Relaxed structures: Mg4CuIn

Films of Mg4CuIn were cut with (001), (010) or (100) faces. Each has the bulk's composition, and bare surfaces. Indices refer to the conventional cell of the ordered crystal (C2/c). The in-plane lattice was held at the bulk's, and all atoms relaxed.

Mg4CuIn (C2/c), relaxed in PBEsol:
{"group": "C2/c", "cell": {"a": 7.979, "b": 12.353, "c": 5.292, "beta": 109.41}, "sites": [["Cu", "4e", 0, 0.0015, 0.75], ["In", "4e", 0, 0.3779, 0.25], ["Mg", "8f", 0.1092, 0.1748, 0.5594], ["Mg", "8f", 0.214, 0.4153, 0.856]]}

The (001) surface of Mg4CuIn (C2/c), 9.9 Å film, relaxed in r2SCAN:
24
Lattice="7.3855 -0.0063 0 -3.0553 6.7238 0 0 0 22.3379" pbc="T T F"
Mg 5.645 1.042 6.579
Mg 4.607 5.156 6.968
In 1.699 5.083 7.426
Cu 0.65 0.958 7.661
Mg 2.976 2.466 7.895
Mg -0.472 3.215 8.248
Mg -0.575 6.266 8.882
Mg 6.255 0.218 9.486
Cu 1.183 1.736 9.911
In 4.628 4.307 9.885
Mg 1.607 4.366 10.48
Mg 3.601 1.61 10.911
Mg -0.873 2.621 11.426
Mg -1.935 6.589 11.857
Cu 1.545 2.495 12.427
In 2.429 6.641 12.453
Mg 3.858 4.007 12.852
Mg 0.247 4.689 13.455
Mg 3.2 1.016 14.09
Mg -0.248 1.765 14.443
Cu 2.077 3.273 14.677
In -2.027 5.872 14.911
Mg 2.45 5.792 15.37
Mg 4.468 3.183 15.758

The (001) surface of Mg4CuIn (C2/c), 9.9 Å film, relaxed in PBEsol:
24
Lattice="7.3638 0.0019 0 -3.0389 6.7075 0 0 0 22.3379" pbc="T T F"
Mg 5.586 1.121 6.61
Mg 4.608 5.164 6.952
In 1.707 5.129 7.455
Cu 0.626 0.969 7.67
Mg 2.915 2.478 7.877
Mg -0.444 3.241 8.263
Mg -0.594 6.266 8.893
Mg 6.243 0.237 9.504
Cu 1.173 1.746 9.929
In 4.598 4.298 9.869
Mg 1.59 4.381 10.49
Mg 3.603 1.601 10.892
Mg -0.879 2.625 11.446
Mg -1.905 6.553 11.848
Cu 1.551 2.48 12.409
In 2.451 6.637 12.469
Mg 3.845 3.991 12.834
Mg 0.279 4.668 13.444
Mg 3.168 0.985 14.075
Mg -0.191 1.748 14.461
Cu 2.098 3.257 14.668
In -2.022 5.804 14.883
Mg 2.44 5.771 15.386
Mg 4.502 3.107 15.728

The (010) surface of Mg4CuIn (C2/c), 12.4 Å film, relaxed in r2SCAN:
24
Lattice="5.3073 -0.0225 0 -2.6258 7.5488 0 0 0 23.5312" pbc="T T F"
Mg 1.32 2.902 6.546
Mg -1.292 4.635 6.546
In 1.327 -0.006 6.907
Mg 3.975 1.578 7.599
Mg 1.36 5.937 7.599
Cu 0.014 3.769 8.673
Cu 2.668 3.758 8.685
Mg 1.329 1.586 9.678
Mg -1.301 5.951 9.678
In 3.98 -0.017 10.202
Mg 3.957 2.929 10.838
Mg 1.378 4.586 10.838
Mg 0.038 0.823 12.693
Mg -0.01 6.715 12.693
In 0.014 3.769 13.329
Mg 2.666 2.166 13.853
Mg 2.669 5.349 13.853
Cu 1.327 -0.006 14.847
Cu 3.98 -0.017 14.858
Mg 0.019 2.174 15.932
Mg 0.008 5.363 15.932
In 2.668 3.758 16.624
Mg 2.674 0.85 16.985
Mg 2.661 6.665 16.985

The (010) surface of Mg4CuIn (C2/c), 12.4 Å film, relaxed in PBEsol:
24
Lattice="5.2828 -0.0276 0 -2.621 7.5402 0 0 0 23.5312" pbc="T T F"
Mg 1.312 2.9 6.542
Mg -1.292 4.627 6.542
In 1.321 -0.007 6.947
Mg 3.955 1.573 7.604
Mg 1.349 5.926 7.604
Cu 2.652 3.749 8.689
Cu 0.01 3.763 8.68
Mg 1.32 1.584 9.685
Mg -1.3 5.943 9.685
In 3.962 -0.021 10.195
Mg 3.934 2.919 10.845
Mg 1.37 4.58 10.845
Mg 0.039 0.824 12.686
Mg -0.018 6.703 12.686
In 0.01 3.763 13.337
Mg 2.652 2.159 13.847
Mg 2.651 5.34 13.847
Cu 1.321 -0.007 14.843
Cu 3.962 -0.021 14.851
Mg 0.018 2.169 15.927
Mg 0.003 5.357 15.927
In 2.652 3.749 16.584
Mg 2.66 0.843 16.99
Mg 2.643 6.656 16.99

The (100) surface of Mg4CuIn (C2/c), 7.6 Å film, relaxed in r2SCAN:
24
Lattice="5.3073 0 0 0 12.422 0 0 0 20.0262" pbc="T T F"
Mg 2.862 1.172 7.011
Mg 1.18 4.076 6.994
Mg 3.834 8.346 6.994
Mg 0.209 11.25 7.011
Cu 2.488 6.205 7.819
Cu 5.141 6.217 7.819
In 0.23 1.596 8.293
In 2.884 10.826 8.293
Mg 3.797 4.01 8.663
Mg 1.143 8.412 8.663
Mg 1.132 5.243 9.932
Mg 3.785 7.179 9.932
Mg 2.758 0.968 10.095
Mg 0.104 11.454 10.095
Mg 0.093 2.201 11.363
Mg 2.747 10.221 11.363
In 3.66 4.615 11.733
In 1.006 7.807 11.733
Cu 1.402 0.006 12.207
Cu 4.055 12.416 12.207
Mg 2.709 2.135 13.032
Mg 1.027 5.039 13.015
Mg 3.681 7.383 13.015
Mg 0.056 10.287 13.032

The (100) surface of Mg4CuIn (C2/c), 7.6 Å film, relaxed in PBEsol:
24
Lattice="5.2828 0 0 0 12.3767 0 0 0 20.0262" pbc="T T F"
Mg 2.846 1.179 6.971
Mg 1.151 4.071 6.977
Mg 3.792 8.306 6.977
Mg 0.205 11.198 6.971
Cu 2.452 6.185 7.848
Cu 5.093 6.192 7.848
In 0.223 1.578 8.297
In 2.865 10.798 8.297
Mg 3.756 3.985 8.67
Mg 1.115 8.391 8.67
Mg 1.108 5.198 9.953
Mg 3.749 7.179 9.953
Mg 2.764 0.99 10.074
Mg 0.122 11.386 10.074
Mg 0.116 2.203 11.356
Mg 2.757 10.174 11.356
In 3.648 4.61 11.73
In 1.007 7.767 11.73
Cu 1.42 0.004 12.178
Cu 4.061 12.373 12.178
Mg 2.721 2.118 13.05
Mg 0.079 10.259 13.05
Mg 1.025 5.01 13.055
Mg 3.666 7.367 13.055
